Relaxed structures: Y3Si6N11

In Y3Si6N11, every Y atom was replaced by Sc or In. Each began in the structure of Y3Si6N11, and the atoms and the lattice relaxed within its symmetry.

Y3Si6N11 (P4bm), relaxed in PBEsol (Quantum ESPRESSO):
{"group": "P4bm", "cell": {"a": 9.888, "c": 4.847}, "sites": [["N", "2b", 0, 0.5, 0.0792], ["N", "4c", 0.1522, 0.6522, 0.6958], ["N", "8d", 0.0792, 0.1818, 0.6573], ["N", "8d", 0.0799, 0.7784, 0.176], ["Si", "4c", 0.1194, 0.6194, 0.0449], ["Si", "8d", 0.0801, 0.7921, 0.5322], ["Y", "2a", 0, 0, 0.9733], ["Y", "4c", 0.1829, 0.3171, 0.9865]]}

Sc3Si6N11 (P4bm), unstable to distortion according to a learned potential, relaxed in PBEsol (Quantum ESPRESSO):
{"group": "P4bm", "cell": {"a": 9.695, "c": 4.814}, "sites": [["N", "2b", 0, 0.5, 0.0857], ["N", "4c", 0.1528, 0.6528, 0.6972], ["N", "8d", 0.078, 0.1828, 0.6718], ["N", "8d", 0.0862, 0.7861, 0.1745], ["Sc", "2a", 0, 0, 0.9615], ["Sc", "4c", 0.189, 0.311, 0.959], ["Si", "4c", 0.1206, 0.6206, 0.0481], ["Si", "8d", 0.0813, 0.7939, 0.5319]]}

In3Si6N11 (P4bm), unstable to distortion according to a learned potential, relaxed in PBEsol (Quantum ESPRESSO):
{"group": "P4bm", "cell": {"a": 9.749, "c": 4.877}, "sites": [["In", "2a", 0, 0, 0.9832], ["In", "4c", 0.1796, 0.3204, 0.9561], ["N", "2b", 0, 0.5, 0.0957], ["N", "4c", 0.1449, 0.6449, 0.6897], ["N", "8d", 0.0791, 0.1839, 0.6648], ["N", "8d", 0.0899, 0.7865, 0.179], ["Si", "4c", 0.1227, 0.6227, 0.0434], ["Si", "8d", 0.0816, 0.7914, 0.534]]}

Sc3Si6N11 (P4bm), held on the lattice of Y3Si6N11, relaxed in PBEsol (Quantum ESPRESSO):
{"group": "P4bm", "cell": {"a": 9.888, "c": 4.847}, "sites": [["N", "2b", 0, 0.5, 0.0675], ["N", "4c", 0.1592, 0.6592, 0.7033], ["N", "8d", 0.0752, 0.1809, 0.6718], ["N", "8d", 0.0873, 0.7832, 0.1784], ["Sc", "2a", 0, 0, 0.9567], ["Sc", "4c", 0.1925, 0.3075, 0.9508], ["Si", "4c", 0.12, 0.62, 0.05], ["Si", "8d", 0.083, 0.7956, 0.5337]]}
